VCr4P3 (I4/mcm)

The starting structure is that of V5Si3 (I4/mcm), with the V on one of its sites replaced by Cr, and Si replaced by P.

VASP relaxed the atoms and the lattice in PBE, with PBE PAW potentials (P, V_pv, Cr_pv), a 520 eV cutoff, Gaussian smearing of 0.1 eV and 6×6×6 k-points along the computed cell's own vectors. The spins are collinear and spin–orbit coupling is left out, so no moment has an orbital part. An atom's moment is the part within a sphere round it, so the atoms' moments needn't add up to the cell's. In a test, such moments on V to Ni lay typically 0.2 to 0.4 μB from measured ordered moments. In a test, a search of spin orders like the one below ended with antiparallel spins for three in four known antiferromagnets, and with parallel ones for seven in eight ferromagnets.

Computing times, on virtual CPUs of a shared server
Method | k-points | Work | Runs | Total CPU time
PBE (VASP) | 6×6×6 | 1 cell of 16 atoms, relaxed | 5 | 3.4 h
A total includes any relaxation, mostly from another method's geometry, and further runs for band edges, spin states, other properties or references, whose cells and meshes can differ.

A machine-learned potential finds that the relaxed structure, once disturbed, distorts and gains about 9 meV per atom or more. The PBE formation energy is against the pure elements, each relaxed by the same method, and has no fitted corrections. In a test on known compounds, such values lay typically 0.05 eV per atom from measured enthalpies, and over 0.18 in one case of ten. It doesn't show whether the crystal is stable against other compounds.

Property | Method and value
Net spin moment of the 16-atom cell | PBE gives 6.21 μB
Formation energy | PBE gives −0.484 eV/atom
Volume | PBE gives 11.58 Å³ per atom

In PBE the state given has parallel spins, and no gap or one of under 0.1 eV. Its spins started with sizes of 2.5 μB on V and 3 μB on Cr. The crystal was first relaxed from a start with parallel spins, and two other patterns of signs were then tried at that geometry. The first state is the one given. The nearest other had antiparallel spins that cancel, and lay 20 meV per atom of Cr above it. An order that wasn't tried may lie lower. The relaxation kept the symmetry of the atoms and their starting spins. Any distortions of under 0.02 Å were then averaged out.

The crystal is tetragonal (I4/mcm). Its 16-atom cell in fractional coordinates:
a, b, c = 6.712, 6.712, 6.712 Å; α, β, γ = 96.99°, 96.99°, 139.15°
P 0.6667 0.1667 0.8334
P 0.25 0.25 0
P 0.8333 0.6667 0.5
P 0.3333 0.8333 0.1666
P 0.75 0.75 0
P 0.1667 0.3333 0.5
V 0.75 0.25 0.5
V 0.25 0.75 0.5
Cr 0.2831 0.5763 0.8593
Cr 0.2169 0.0763 0.2932
Cr 0.7831 0.9237 0.7068
Cr 0.5763 0.7169 0.2932
Cr 0.7169 0.4237 0.1407
Cr 0.0763 0.7831 0.8593
Cr 0.4237 0.2831 0.7068
Cr 0.9237 0.2169 0.1407

Spin moments in μB, in the same order of atoms:
PBE: −0.04 −0.04 −0.04 −0.04 −0.04 −0.04 −0.09 −0.09 0.80 0.80 0.80 0.80 0.80 0.80 0.80 0.80